Trigonal BaCa2Zn2CdSn from first principles

This crystal was modelled from BaCa2Zn2In2 (R-3m) by making a 1 + 1 superlattice of In and Cd (0001) planes (on the ordered crystal's own axes), then replacing In by Sn.

The geometry is from r2SCAN (our DFT code, 500 eV cutoff) under symmetry constraints. Values from the hybrid HSE06 (our DFT code) and PBEsol (our DFT code) follow a separate relaxation.

Computing times, on virtual CPUs of a shared AMD EPYC server
Method | k-points | One run
r2SCAN (our DFT code) | 9×9×9 | 3 min on 1 CPU
PBEsol (our DFT code) | 9×9×9 | 96 s on 1 CPU
LAK (VASP) | 9×9×9 | not given
HSE06 (our DFT code) | 7×7×7 | 3.6 min on 8 CPUs
One run is the wall time to compute the 7-atom cell from scratch, at fixed geometry with those k-points, plus any analysis of its bands, orbitals and charges, which differs between methods.

HSE06 tends to make a metal's bands too wide and its moments too large, so a GGA is often nearer to measurement. The density of states is a broadened average over interpolated bands, and can be 20% or more from the value at the Fermi level itself.

The crystal is trigonal (R3m). Its primitive cell in POSCAR format:
BaCa2Zn2CdSn
1.0
4.7973 0 0
-2.3987 4.1546 0
2.3987 -1.3849 10.2343
Ca Zn Cd Sn Ba
2 2 1 1 1
Direct
0.8673 0.1327 0.3982
0.1305 0.8695 0.6084
0.5766 0.4234 0.2702
0.4175 0.5825 0.7476
0.75 0.25 0.7499
0.2548 0.7452 0.2357
0.0033 0.9967 0.99

Property | Method and value
Formation energy (eV/atom) | r2SCAN gives −0.376, HSE06 gives −0.335, PBEsol gives −0.333
Volume per atom (Å³) | r2SCAN gives 29.14, HSE06 gives 30.09, PBEsol gives 28.01
Bulk modulus (GPa) | r2SCAN gives 32, PBEsol gives 32
Density of states at E_F (states/eV per atom) | r2SCAN gives 0.63, HSE06 gives 0.53, PBEsol gives 0.67
Shear modulus (GPa) | r2SCAN gives 18, PBEsol gives 18
Debye temperature from elasticity (K) | r2SCAN gives 212, PBEsol gives 208

It has no band gap in r2SCAN. It has none in HSE06 either.

At 0 K, PBEsol finds no imaginary vibration at the zone centre, though the machine-learned potential PET-OMAD-S finds a vibration that is very soft or unstable.